HfNi2Al2 (Pbcm)

The starting structure is that of Fe2HfSi2 (Pbcm), with Fe replaced by Ni, and Si replaced by Al.

VASP relaxed the atoms and the lattice in PBE, with PBE PAW potentials (Al, Ni_pv, Hf_pv), a 520 eV cutoff, Gaussian smearing of 0.1 eV and 4×4×5 k-points along the computed cell's own vectors. The spins are collinear and spin–orbit coupling is left out, so no moment has an orbital part. An atom's moment is the part within a sphere round it, so the atoms' moments needn't add up to the cell's.

Computing times, on virtual CPUs of a shared server
Method | k-points | Work | Runs | Total CPU time
PBE (VASP) | 4×4×5 | 1 cell of 20 atoms, relaxed | 6 | 5.9 h
A total includes any relaxation, mostly from another method's geometry, and further runs for band edges, spin states, other properties or references, whose cells and meshes can differ.

A machine-learned potential finds that the relaxed structure, once disturbed, distorts and gains about 17 meV per atom or more. The PBE formation energy is against the pure elements, each relaxed by the same method, and has no fitted corrections. In a test on known compounds, such values lay typically 0.05 eV per atom from measured enthalpies, and over 0.18 in one case of ten. It doesn't show whether the crystal is stable against other compounds.

The crystal is orthorhombic (Pbcm). Its 20-atom cell in fractional coordinates:
a, b, c = 7.618, 7.312, 5.165 Å; α, β, γ = 90°, 90°, 90°
Al 0.6086 0.521 0.75
Al 0.3914 0.479 0.25
Al 0.3914 0.021 0.75
Al 0.6086 0.979 0.25
Al 0.1237 0.75 0
Al 0.8763 0.25 0.5
Al 0.8763 0.25 0
Al 0.1237 0.75 0.5
Ni 0.9252 0.5501 0.75
Ni 0.0748 0.4499 0.25
Ni 0.0748 0.0501 0.75
Ni 0.9252 0.9499 0.25
Ni 0.4529 0.75 0
Ni 0.5471 0.25 0.5
Ni 0.5471 0.25 0
Ni 0.4529 0.75 0.5
Hf 0.7662 0.8896 0.75
Hf 0.2338 0.1104 0.25
Hf 0.2338 0.3896 0.75
Hf 0.7662 0.6104 0.25

Spin moments in μB, in the same order of atoms:
PBE: 0.00 0.00 0.00 0.00 0.00 0.00 0.00 0.00 0.00 0.00 0.00 0.00 0.00 0.00 0.00 0.00 0.00 0.00 0.00 0.00

Property | Method and value
Net spin moment of the 20-atom cell | PBE gives 0.00 μB
Formation energy | PBE gives −0.578 eV/atom
Volume | PBE gives 14.38 Å³ per atom

In PBE the state given has no atom with a moment of 0.1 μB or more, and no gap or one of under 0.1 eV. Its spins started with sizes of 1.5 μB on Ni. The crystal was first relaxed from a start with parallel spins, and two other patterns of signs were then tried at that geometry. Both ended with much the same moments as the first. An order that wasn't tried may lie lower. The relaxation kept the symmetry of the atoms and their starting spins. Any distortions of under 0.02 Å were then averaged out.